Relaxed structures: Fe3B

Biaxial strain was applied to Fe3B in the (010) plane. Positive strain is tensile. The atoms and the rest of the lattice relaxed, so that the only stress is the imposed one.

Fe3B (Pnma), -1% biaxial strain in the (010) plane, spin-polarized, relaxed in PBEsol:
{"group": "Pnma", "cell": {"a": 5.192, "b": 6.583, "c": 4.277}, "sites": [["B", "4c", 0.1119, 0.75, 0.4196], ["Fe", "4c", 0.0225, 0.25, 0.125], ["Fe", "8d", 0.1803, 0.0518, 0.6523]]}

Fe3B (Pnma), -1% biaxial strain in the (010) plane, spin-polarized, relaxed in r2SCAN (doubtful):
{"group": "Pnma", "cell": {"a": 5.435, "b": 6.76, "c": 4.281}, "sites": [["B", "4c", 0.114, 0.75, 0.4198], ["Fe", "4c", 0.0197, 0.25, 0.1104], ["Fe", "8d", 0.1762, 0.0554, 0.6464]]}

Fe3B (Pnma), +1% biaxial strain in the (010) plane, spin-polarized, relaxed in PBEsol:
{"group": "Pnma", "cell": {"a": 5.297, "b": 6.471, "c": 4.363}, "sites": [["B", "4c", 0.1146, 0.75, 0.4249], ["Fe", "4c", 0.0211, 0.25, 0.1225], ["Fe", "8d", 0.1787, 0.053, 0.6517]]}

Fe3B (Pnma), +1% biaxial strain in the (010) plane, spin-polarized, relaxed in r2SCAN (doubtful):
{"group": "Pnma", "cell": {"a": 5.545, "b": 6.648, "c": 4.367}, "sites": [["B", "4c", 0.1143, 0.75, 0.4222], ["Fe", "4c", 0.0194, 0.25, 0.1072], ["Fe", "8d", 0.1759, 0.0551, 0.6452]]}

Fe3B (Pnma), +2% biaxial strain in the (010) plane, spin-polarized, relaxed in PBEsol:
{"group": "Pnma", "cell": {"a": 5.35, "b": 6.436, "c": 4.406}, "sites": [["B", "4c", 0.1171, 0.75, 0.428], ["Fe", "4c", 0.0203, 0.25, 0.121], ["Fe", "8d", 0.177, 0.054, 0.651]]}

Fe3B (Pnma), +2% biaxial strain in the (010) plane, spin-polarized, relaxed in r2SCAN (doubtful):
{"group": "Pnma", "cell": {"a": 5.6, "b": 6.592, "c": 4.41}, "sites": [["B", "4c", 0.1144, 0.75, 0.4231], ["Fe", "4c", 0.0194, 0.25, 0.1054], ["Fe", "8d", 0.1758, 0.055, 0.6445]]}

Fe3B (Pnma), +2% biaxial strain in the (010) plane, other dimensions held, spin-polarized, relaxed in PBEsol:
{"group": "Pnma", "cell": {"a": 5.35, "b": 6.522, "c": 4.406}, "sites": [["B", "4c", 0.1181, 0.75, 0.4277], ["Fe", "4c", 0.0199, 0.25, 0.1209], ["Fe", "8d", 0.1761, 0.0548, 0.6504]]}

Fe3B (Pnma), +2% biaxial strain in the (010) plane, other dimensions held, spin-polarized, relaxed in r2SCAN (doubtful):
{"group": "Pnma", "cell": {"a": 5.6, "b": 6.703, "c": 4.41}, "sites": [["B", "4c", 0.1142, 0.75, 0.4221], ["Fe", "4c", 0.02, 0.25, 0.1077], ["Fe", "8d", 0.176, 0.0553, 0.645]]}
